Relaxed structures: ZnO

In ZnO, one O atom in 16 was replaced by P, Se or Te. All runs used one cell of 32 atoms, in which the atoms and the lattice relaxed.

ZnO (F-43m), relaxed in GAM (VASP):
{"group": "F-43m", "cell": {"a": 4.679}, "sites": [["O", "4d", 0.25, 0.25, 0.75], ["Zn", "4a", 0, 0, 0]]}

P substituting for O in ZnO (F-43m), 1 in 16, spin-polarized, relaxed in r2SCAN (our DFT code):
{"group": "I-43m", "cell": {"a": 9.211}, "sites": [["O", "6b", 0, 0, 0.5], ["O", "24g", 0.0013, 0.2564, 0.7436], ["P", "2a", 0, 0, 0], ["Zn", "8c", 0.141, 0.141, 0.859], ["Zn", "24g", 0.121, 0.121, 0.3718]]}

P substituting for O in ZnO (F-43m), 1 in 16, spin-polarized, relaxed in PBEsol (our DFT code):
{"group": "I-43m", "cell": {"a": 9.2}, "sites": [["O", "6b", 0, 0, 0.5], ["O", "24g", 0.0012, 0.2563, 0.7437], ["P", "2a", 0, 0, 0], ["Zn", "8c", 0.1409, 0.1409, 0.8591], ["Zn", "24g", 0.121, 0.121, 0.3716]]}

P substituting for O in ZnO (F-43m), 1 in 16, spin-polarized, relaxed in GAM (VASP):
{"group": "I-43m", "cell": {"a": 9.468}, "sites": [["O", "6b", 0, 0, 0.5], ["O", "24g", 0.0008, 0.2552, 0.7448], ["P", "2a", 0, 0, 0], ["Zn", "8c", 0.1382, 0.1382, 0.8618], ["Zn", "24g", 0.1221, 0.1221, 0.3735]]}

Se substituting for O in ZnO (F-43m), 1 in 16, relaxed in r2SCAN (our DFT code):
{"group": "I-43m", "cell": {"a": 9.23}, "sites": [["O", "6b", 0, 0, 0.5], ["O", "24g", 0.0007, 0.2569, 0.7431], ["Se", "2a", 0, 0, 0], ["Zn", "8c", 0.1466, 0.1466, 0.8534], ["Zn", "24g", 0.1207, 0.1207, 0.3721]]}

Se substituting for O in ZnO (F-43m), 1 in 16, relaxed in PBEsol (our DFT code):
{"group": "I-43m", "cell": {"a": 9.218}, "sites": [["O", "6b", 0, 0, 0.5], ["O", "24g", 0.0006, 0.2569, 0.7431], ["Se", "2a", 0, 0, 0], ["Zn", "8c", 0.1465, 0.1465, 0.8535], ["Zn", "24g", 0.1207, 0.1207, 0.3719]]}

Se substituting for O in ZnO (F-43m), 1 in 16, relaxed in GAM (VASP):
{"group": "I-43m", "cell": {"a": 9.493}, "sites": [["O", "6b", 0, 0, 0.5], ["O", "24g", 0.0006, 0.256, 0.744], ["Se", "2a", 0, 0, 0], ["Zn", "8c", 0.1442, 0.1442, 0.8558], ["Zn", "24g", 0.1216, 0.1216, 0.3738]]}

Se substituting for O in ZnO (F-43m), 1 in 16, relaxed in HSE06 (our DFT code):
{"group": "I-43m", "cell": {"a": 9.267}, "sites": [["O", "6b", 0, 0, 0.5], ["O", "24g", 0.0008, 0.2567, 0.7433], ["Se", "2a", 0, 0, 0], ["Zn", "8c", 0.1463, 0.1463, 0.8537], ["Zn", "24g", 0.1208, 0.1208, 0.3725]]}

Te substituting for O in ZnO (F-43m), 1 in 16, relaxed in r2SCAN (our DFT code):
{"group": "I-43m", "cell": {"a": 9.277}, "sites": [["O", "6b", 0, 0, 0.5], ["O", "24g", 0.001, 0.2594, 0.7406], ["Te", "2a", 0, 0, 0], ["Zn", "8c", 0.1547, 0.1547, 0.8453], ["Zn", "24g", 0.1192, 0.1192, 0.3713]]}

Te substituting for O in ZnO (F-43m), 1 in 16, relaxed in PBEsol (our DFT code):
{"group": "I-43m", "cell": {"a": 9.263}, "sites": [["O", "6b", 0, 0, 0.5], ["O", "24g", 0.001, 0.2593, 0.7407], ["Te", "2a", 0, 0, 0], ["Zn", "8c", 0.1547, 0.1547, 0.8453], ["Zn", "24g", 0.1191, 0.1191, 0.3709]]}

Te substituting for O in ZnO (F-43m), 1 in 16, relaxed in GAM (VASP):
{"group": "I-43m", "cell": {"a": 9.548}, "sites": [["O", "6b", 0, 0, 0.5], ["O", "24g", 0.0008, 0.2581, 0.7419], ["Te", "2a", 0, 0, 0], ["Zn", "8c", 0.1513, 0.1513, 0.8487], ["Zn", "24g", 0.1204, 0.1204, 0.3736]]}

Te substituting for O in ZnO (F-43m), 1 in 16, relaxed in HSE06 (our DFT code):
{"group": "I-43m", "cell": {"a": 9.315}, "sites": [["O", "6b", 0, 0, 0.5], ["O", "24g", 0.0012, 0.259, 0.741], ["Te", "2a", 0, 0, 0], ["Zn", "8c", 0.1541, 0.1541, 0.8459], ["Zn", "24g", 0.1193, 0.1193, 0.3718]]}
